Relaxed structures: HfZr3O8

In HfZr3O8, every O atom was replaced by S or Se. Each began in the structure of HfZr3O8, and the atoms and the lattice relaxed within its symmetry.

HfZr3O8 (P-4m2), relaxed in vdW-DF (SIESTA):
{"group": "P-4m2", "cell": {"a": 3.652, "c": 10.731}, "sites": [["Hf", "1d", 0, 0, 0.5], ["O", "2g", 0, 0.5, 0.156], ["O", "2g", 0, 0.5, 0.407], ["O", "2g", 0, 0.5, 0.6547], ["O", "2g", 0, 0.5, 0.9054], ["Zr", "1a", 0, 0, 0], ["Zr", "2f", 0.5, 0.5, 0.2506]]}

HfZr3S8 (P-4m2), unstable to distortion according to a learned potential, relaxed in vdW-DF (SIESTA):
{"group": "P-4m2", "cell": {"a": 4.46, "c": 13.148}, "sites": [["Hf", "1d", 0, 0, 0.5], ["S", "2g", 0, 0.5, 0.1542], ["S", "2g", 0, 0.5, 0.4052], ["S", "2g", 0, 0.5, 0.6529], ["S", "2g", 0, 0.5, 0.9035], ["Zr", "1a", 0, 0, 0], ["Zr", "2f", 0.5, 0.5, 0.2506]]}
